Relaxed structures: LiTaO3

The amount of F in LiTaO3 was varied, by putting it in place of one O atom (next to 2 Li and 1 Ta) in cells of 20 and 10 atoms. In each cell the atoms and the lattice relaxed.

F substituting for O (next to 2 Li and 1 Ta) in LiTaO3 (Cmcm), 8.33% F, spin-polarized, relaxed in PBEsol (VASP):
{"group": "Imm2", "cell": {"a": 6.451, "b": 11.197, "c": 7.868}, "sites": [["F", "2b", 0, 0.5, 0.6939], ["Li", "4d", 0, 0.1217, 0.5075], ["Li", "4d", 0, 0.3634, 0.4711], ["O", "2a", 0, 0, 0.6941], ["O", "4d", 0, 0.2393, 0.3071], ["O", "8e", 0.1959, 0.3773, 0.0063], ["O", "8e", 0.2015, 0.1248, 0], ["Ta", "2a", 0, 0, 0.9223], ["Ta", "2b", 0, 0.5, 0.9357], ["Ta", "4d", 0, 0.246, 0.0788]]}

F substituting for O (next to 2 Li and 1 Ta) in LiTaO3 (Cmcm), 16.7% F, spin-polarized, relaxed in PBEsol (VASP):
10
Lattice="3.1053 -4.4411 0 3.1053 4.4411 0 0 0 5.5331" pbc="T T T"
O 1.314 0.084 0.001
O 4.896 0.084 0.001
F 3.105 2.156 1.383
Ta 3.105 4.041 1.383
O 1.314 0.084 2.765
O 4.896 0.084 2.765
Li 3.105 -0.465 2.913
Ta 3.105 -3.706 4.15
O 3.105 -1.899 4.15
Li 3.105 -0.465 5.387
